Relaxed structures: Ga2Se2S

Biaxial strain was applied to Ga2Se2S in the (100) plane. Positive strain is tensile. Indices refer to the conventional cell of the ordered crystal (Cm). The atoms and the rest of the lattice relaxed, so that the only stress is the imposed one.

Ga2Se2S (Cm), -1.5% biaxial strain in the (100) plane, relaxed in r2SCAN+D3(BJ):
{"group": "Cm", "cell": {"a": 19.411, "b": 3.696, "c": 6.06, "beta": 90.98}, "sites": [["Ga", "2a", 0.1249, 0, 0.9968], ["Ga", "2a", 0.1689, 0.5, 0.5651], ["Ga", "2a", 0.3295, 0, 0.052], ["Ga", "2a", 0.382, 0.5, 0.4924], ["S", "2a", 0.2258, 0, 0.8005], ["S", "2a", 0.4302, 0, 0.3364], ["Se", "2a", 0.0655, 0.5, 0.8341], ["Se", "2a", 0.1055, 0, 0.3754], ["Se", "2a", 0.2722, 0.5, 0.2966], ["Se", "2a", 0.3954, 0.5, 0.8778]]}

Ga2Se2S (Cm), -1.5% biaxial strain in the (100) plane, relaxed in rVV10:
{"group": "Cm", "cell": {"a": 19.508, "b": 3.789, "c": 6.192, "beta": 90.07}, "sites": [["Ga", "2a", 0.1221, 0, 0.0009], ["Ga", "2a", 0.1676, 0.5, 0.5624], ["Ga", "2a", 0.3286, 0, 0.0429], ["Ga", "2a", 0.386, 0.5, 0.4895], ["S", "2a", 0.2247, 0, 0.8026], ["S", "2a", 0.4344, 0, 0.3334], ["Se", "2a", 0.0624, 0.5, 0.8386], ["Se", "2a", 0.1022, 0, 0.3808], ["Se", "2a", 0.2737, 0.5, 0.2993], ["Se", "2a", 0.3983, 0.5, 0.8766]]}

Ga2Se2S (Cm), -1.5% biaxial strain in the (100) plane, relaxed in r2SCAN+D3(BJ)-ATM:
{"group": "Cm", "cell": {"a": 19.524, "b": 3.7, "c": 6.068, "beta": 91.01}, "sites": [["Ga", "2a", 0.1255, 0, 0.9962], ["Ga", "2a", 0.1692, 0.5, 0.5645], ["Ga", "2a", 0.3292, 0, 0.0524], ["Ga", "2a", 0.3814, 0.5, 0.4929], ["S", "2a", 0.2259, 0, 0.8005], ["S", "2a", 0.4293, 0, 0.3372], ["Se", "2a", 0.0664, 0.5, 0.8336], ["Se", "2a", 0.1062, 0, 0.3746], ["Se", "2a", 0.2722, 0.5, 0.2969], ["Se", "2a", 0.3947, 0.5, 0.8781]]}

Ga2Se2S (Cm), -1.5% biaxial strain in the (100) plane, relaxed in HSE06+D3(BJ):
{"group": "Cm", "cell": {"a": 18.898, "b": 3.674, "c": 6.006, "beta": 90.84}, "sites": [["Ga", "2a", 0.1233, 0, 0.9995], ["Ga", "2a", 0.1678, 0.5, 0.5674], ["Ga", "2a", 0.3307, 0, 0.051], ["Ga", "2a", 0.384, 0.5, 0.4905], ["S", "2a", 0.2261, 0, 0.7992], ["S", "2a", 0.4332, 0, 0.3321], ["Se", "2a", 0.0623, 0.5, 0.8357], ["Se", "2a", 0.1026, 0, 0.3796], ["Se", "2a", 0.2717, 0.5, 0.2947], ["Se", "2a", 0.3981, 0.5, 0.8774]]}

Ga2Se2S (Cm), -3% biaxial strain in the (100) plane, relaxed in r2SCAN+D3(BJ):
{"group": "Cm", "cell": {"a": 19.624, "b": 3.64, "c": 5.964, "beta": 90.14}, "sites": [["Ga", "2a", 0.1174, 0, 0.5146], ["Ga", "2a", 0.1713, 0.5, 0.952], ["Ga", "2a", 0.3307, 0, 0.4311], ["Ga", "2a", 0.3755, 0.5, 0.9998], ["S", "2a", 0.0684, 0.5, 0.6719], ["S", "2a", 0.2747, 0.5, 0.1983], ["Se", "2a", 0.1048, 0, 0.1265], ["Se", "2a", 0.2271, 0, 0.7024], ["Se", "2a", 0.3944, 0.5, 0.6172], ["Se", "2a", 0.4357, 0, 0.1591]]}

Ga2Se2S (Cm), -3% biaxial strain in the (100) plane, relaxed in rVV10:
{"group": "Cm", "cell": {"a": 20.036, "b": 3.731, "c": 6.098, "beta": 92.56}, "sites": [["Ga", "2a", 0.1174, 0, 0.9935], ["Ga", "2a", 0.1699, 0.5, 0.4432], ["Ga", "2a", 0.3172, 0, 0.9826], ["Ga", "2a", 0.3932, 0.5, 0.5219], ["S", "2a", 0.2202, 0, 0.1977], ["S", "2a", 0.4458, 0, 0.6593], ["Se", "2a", 0.0604, 0.5, 0.1522], ["Se", "2a", 0.1043, 0, 0.6064], ["Se", "2a", 0.279, 0.5, 0.693], ["Se", "2a", 0.3927, 0.5, 0.1232]]}

Ga2Se2S (Cm), -3% biaxial strain in the (100) plane, relaxed in r2SCAN+D3(BJ)-ATM:
{"group": "Cm", "cell": {"a": 19.747, "b": 3.643, "c": 5.971, "beta": 90.65}, "sites": [["Ga", "2a", 0.125, 0, 0.9969], ["Ga", "2a", 0.1697, 0.5, 0.5667], ["Ga", "2a", 0.3285, 0, 0.0502], ["Ga", "2a", 0.3819, 0.5, 0.4888], ["S", "2a", 0.2252, 0, 0.8012], ["S", "2a", 0.4306, 0, 0.3329], ["Se", "2a", 0.0652, 0.5, 0.8363], ["Se", "2a", 0.1064, 0, 0.3789], ["Se", "2a", 0.2729, 0.5, 0.298], ["Se", "2a", 0.3945, 0.5, 0.8771]]}

Ga2Se2S (Cm), -3% biaxial strain in the (100) plane, relaxed in HSE06+D3(BJ):
{"group": "Cm", "cell": {"a": 19.101, "b": 3.618, "c": 5.91, "beta": 90.64}, "sites": [["Ga", "2a", 0.1156, 0, 0.5121], ["Ga", "2a", 0.1699, 0.5, 0.9504], ["Ga", "2a", 0.3319, 0, 0.4319], ["Ga", "2a", 0.3768, 0.5, 0.001], ["S", "2a", 0.0655, 0.5, 0.6706], ["S", "2a", 0.2742, 0.5, 0.2002], ["Se", "2a", 0.1017, 0, 0.1221], ["Se", "2a", 0.2278, 0, 0.7038], ["Se", "2a", 0.3976, 0.5, 0.6178], ["Se", "2a", 0.4388, 0, 0.1631]]}

Ga2Se2S (Cm), -4.5% biaxial strain in the (100) plane, relaxed in r2SCAN+D3(BJ) (doubtful):
{"group": "Cm", "cell": {"a": 20.202, "b": 3.584, "c": 5.874, "beta": 91.47}, "sites": [["Ga", "2a", 0.1192, 0, 0.9999], ["Ga", "2a", 0.1725, 0.5, 0.4408], ["Ga", "2a", 0.3167, 0, 0.9765], ["Ga", "2a", 0.3907, 0.5, 0.5225], ["S", "2a", 0.2203, 0, 0.1962], ["S", "2a", 0.4432, 0, 0.6586], ["Se", "2a", 0.0618, 0.5, 0.1568], ["Se", "2a", 0.1083, 0, 0.61], ["Se", "2a", 0.2784, 0.5, 0.6907], ["Se", "2a", 0.389, 0.5, 0.1211]]}

Ga2Se2S (Cm), -4.5% biaxial strain in the (100) plane, relaxed in rVV10:
{"group": "Cm", "cell": {"a": 20.892, "b": 3.674, "c": 6.003, "beta": 90.17}, "sites": [["Ga", "2a", 0.1095, 0, 0.0028], ["Ga", "2a", 0.1833, 0.5, 0.4703], ["Ga", "2a", 0.3122, 0, 0.9944], ["Ga", "2a", 0.3976, 0.5, 0.5131], ["S", "2a", 0.2144, 0, 0.1922], ["S", "2a", 0.448, 0, 0.6451], ["Se", "2a", 0.0514, 0.5, 0.1486], ["Se", "2a", 0.1115, 0, 0.6037], ["Se", "2a", 0.2848, 0.5, 0.6919], ["Se", "2a", 0.3874, 0.5, 0.1108]]}

Ga2Se2S (Cm), -4.5% biaxial strain in the (100) plane, relaxed in r2SCAN+D3(BJ)-ATM:
{"group": "Cm", "cell": {"a": 20.36, "b": 3.587, "c": 5.882, "beta": 91.92}, "sites": [["Ga", "2a", 0.1195, 0, 0.9978], ["Ga", "2a", 0.1731, 0.5, 0.4403], ["Ga", "2a", 0.3157, 0, 0.9788], ["Ga", "2a", 0.3904, 0.5, 0.525], ["S", "2a", 0.2201, 0, 0.1957], ["S", "2a", 0.4428, 0, 0.6599], ["Se", "2a", 0.0627, 0.5, 0.1539], ["Se", "2a", 0.1093, 0, 0.6077], ["Se", "2a", 0.2786, 0.5, 0.6907], ["Se", "2a", 0.3877, 0.5, 0.1233]]}

Ga2Se2S (Cm), -4.5% biaxial strain in the (100) plane, relaxed in HSE06+D3(BJ):
{"group": "Cm", "cell": {"a": 19.344, "b": 3.562, "c": 5.819, "beta": 90.35}, "sites": [["Ga", "2a", 0.1226, 0, 0.998], ["Ga", "2a", 0.1686, 0.5, 0.5682], ["Ga", "2a", 0.3289, 0, 0.0469], ["Ga", "2a", 0.3851, 0.5, 0.4849], ["S", "2a", 0.2251, 0, 0.8006], ["S", "2a", 0.4363, 0, 0.3279], ["Se", "2a", 0.0598, 0.5, 0.8383], ["Se", "2a", 0.1025, 0, 0.3851], ["Se", "2a", 0.2731, 0.5, 0.2986], ["Se", "2a", 0.3981, 0.5, 0.8785]]}

Ga2Se2S (Cm), -4.5% biaxial strain in the (100) plane, other dimensions held, relaxed in r2SCAN+D3(BJ):
{"group": "Cm", "cell": {"a": 19.21, "b": 3.584, "c": 5.875, "beta": 91.3}, "sites": [["Ga", "2a", 0.1227, 0, 0.9935], ["Ga", "2a", 0.168, 0.5, 0.5646], ["Ga", "2a", 0.3302, 0, 0.052], ["Ga", "2a", 0.3849, 0.5, 0.4919], ["S", "2a", 0.2253, 0, 0.7998], ["S", "2a", 0.4357, 0, 0.3361], ["Se", "2a", 0.0599, 0.5, 0.8313], ["Se", "2a", 0.1019, 0, 0.3763], ["Se", "2a", 0.2727, 0.5, 0.2986], ["Se", "2a", 0.3987, 0.5, 0.8827]]}

Ga2Se2S (Cm), -4.5% biaxial strain in the (100) plane, other dimensions held, relaxed in rVV10:
{"group": "Cm", "cell": {"a": 19.274, "b": 3.674, "c": 6.004, "beta": 90.13}, "sites": [["Ga", "2a", 0.1193, 0, 0.9996], ["Ga", "2a", 0.1672, 0.5, 0.5621], ["Ga", "2a", 0.3277, 0, 0.0392], ["Ga", "2a", 0.3897, 0.5, 0.4877], ["S", "2a", 0.2237, 0, 0.8008], ["S", "2a", 0.4411, 0, 0.3333], ["Se", "2a", 0.0569, 0.5, 0.8375], ["Se", "2a", 0.0991, 0, 0.3843], ["Se", "2a", 0.2748, 0.5, 0.3012], ["Se", "2a", 0.4006, 0.5, 0.8814]]}

Ga2Se2S (Cm), -4.5% biaxial strain in the (100) plane, other dimensions held, relaxed in r2SCAN+D3(BJ)-ATM:
{"group": "Cm", "cell": {"a": 19.327, "b": 3.587, "c": 5.883, "beta": 91.15}, "sites": [["Ga", "2a", 0.1229, 0, 0.994], ["Ga", "2a", 0.1683, 0.5, 0.5649], ["Ga", "2a", 0.3297, 0, 0.0512], ["Ga", "2a", 0.3846, 0.5, 0.491], ["S", "2a", 0.2251, 0, 0.8003], ["S", "2a", 0.4353, 0, 0.3354], ["Se", "2a", 0.0605, 0.5, 0.8322], ["Se", "2a", 0.1027, 0, 0.3771], ["Se", "2a", 0.273, 0.5, 0.299], ["Se", "2a", 0.3979, 0.5, 0.8818]]}

Ga2Se2S (Cm), -4.5% biaxial strain in the (100) plane, other dimensions held, relaxed in HSE06+D3(BJ):
{"group": "Cm", "cell": {"a": 18.715, "b": 3.562, "c": 5.823, "beta": 90.9}, "sites": [["Ga", "2a", 0.1222, 0, 0.9978], ["Ga", "2a", 0.1666, 0.5, 0.5675], ["Ga", "2a", 0.3314, 0, 0.0504], ["Ga", "2a", 0.3858, 0.5, 0.4891], ["S", "2a", 0.2263, 0, 0.7975], ["S", "2a", 0.4382, 0, 0.3309], ["Se", "2a", 0.0575, 0.5, 0.8356], ["Se", "2a", 0.0988, 0, 0.3818], ["Se", "2a", 0.2716, 0.5, 0.2955], ["Se", "2a", 0.4015, 0.5, 0.881]]}
